Crystal record: LaYMn2Rh2P4 (C222)

LaYMn2Rh2P4 was derived from LaMnRuP2 (I-4m2) by replacing 50% of the La by Y in an ordered pattern, then replacing Ru by Rh.

Method
Our DFT code relaxed the cell in r2SCAN, with our DFT code's soft PAW datasets, plane waves to 500 eV, Gaussian smearing of 0.1 eV. A copy was also relaxed with PBEsol (our DFT code) and the machine-learned potential MACE-MPA-0.

Computing times, on virtual CPUs of a shared AMD EPYC server
Method | k-points | One run
r2SCAN (our DFT code) | 7×6×7 | 90 s on 1 CPU
PBEsol (our DFT code) | 7×6×7 | 59 s on 1 CPU
SCAN (VASP) | 7×6×7 | not given
MACE-MPA-0 | n/a | under 1 s on 1 CPU
One run is the wall time to compute the 10-atom cell from scratch, at fixed geometry with those k-points, plus any analysis of its bands, orbitals and charges, which differs between methods.

The properties listed below are for a state with no moment on Mn. The formation energy's elemental references include antiferromagnetic fcc Mn and orthorhombic P. The density of states is a broadened average over interpolated bands, and can be 20% or more from the value at the Fermi level itself.

Structure
The crystal is orthorhombic (C222). Its primitive cell in fractional coordinates:
a, b, c = 5.612, 5.619, 5.735 Å; α, β, γ = 90°, 119.3°, 90°
P 0.1374 0.5 0.2748
P 0.6322 0 0.2643
P 0.3678 0 0.7357
P 0.8626 0.5 0.7252
Mn 0.5 0.7527 0.5
Mn 0 0.2473 0.5
Rh 0 0.7544 0.5
Rh 0.5 0.2456 0.5
Y 0 0 0
La 0.5 0.5 0

Properties
Property | r2SCAN | PBEsol | MACE-MPA-0
Formation energy (eV/atom) | −1.005 | −1.088 | −1.012
Volume per atom (Å³) | 15.77 | 15.25 | 15.72
Bulk modulus (GPa) | n/a | 144 | 112
Density of states at E_F (states/eV per atom) | 0.42 | 0.49 | n/a
Shear modulus (GPa) | n/a | 94 | 59
Debye temperature from elasticity (K) | n/a | 478 | 383
Highest phonon at Γ (cm⁻¹) | 432 | 432 | 330

It has no band gap in r2SCAN.

Stability
At 0 K, r2SCAN finds no imaginary vibration at the zone centre.